Computed properties of BaScAuSSe2 (Cmcm)

BaScAuSSe2 was derived from BaScCuSSe2 (Cmcm) by replacing Cu by Au.

How was it computed?
Structure relaxed by PBEsol in the program GPAW. Also run on that structure: the hybrid HSE06 (VASP). Relaxed separately: the machine-learned potential SevenNet-0.

Computing times, on virtual CPUs of a shared Intel Xeon server
Method | k-points | One run
PBEsol (GPAW) | 7×7×3 | 2.9 min on 8 CPUs
r2SCAN (VASP) | 7×7×3 | not given
TASK (VASP) | 7×7×3 | not given
HSE06 (VASP) | 4×4×2 | not given
SevenNet-0 | n/a | under 1 s on 1 CPU
One run is the wall time to compute the 12-atom cell from scratch, at fixed geometry with those k-points, plus any analysis of its bands, orbitals and charges, which differs between methods.

A machine-learned potential finds that this structure, once disturbed, distorts and gains at least 13 meV per atom. The formation energy's elemental references include the S8 molecule.

Where are the atoms?
data_BaScAuSSe2
_symmetry_space_group_name_H-M 'Cmcm'
_symmetry_Int_Tables_number 63
_cell_length_a 4.051
_cell_length_b 13.712
_cell_length_c 10.123
_cell_angle_alpha 90
_cell_angle_beta 90
_cell_angle_gamma 90
loop_
_atom_site_label
_atom_site_fract_x
_atom_site_fract_y
_atom_site_fract_z
S1 0 0.073 0.25
Sc1 0 0 0
Au1 0 0.4679 0.25
Se1 0 0.3646 0.04
Ba1 0 0.7461 0.25

What is known of its stability?
At 0 K, PBEsol in the program VASP finds a vibration that is very soft or unstable.

What does the calculation predict?
Property | Method and value
Band gap (eV) | PBEsol gives 0.71, HSE06 gives 1.60
Formation energy (eV/atom) | PBEsol gives −1.449, SevenNet-0 gives −1.432
Volume per atom (Å³) | PBEsol gives 23.43, SevenNet-0 gives 24.60
Bulk modulus (GPa) | PBEsol gives 60
Shear modulus (GPa) | PBEsol gives 28

In PBEsol the gap is indirect; the valence edge is mainly Au d, Se p and S p; the conduction edge is mainly Sc d. The hybrid DD-r2SCANH in the program VASP has no result, as it needs a permittivity, and no sound one was reached.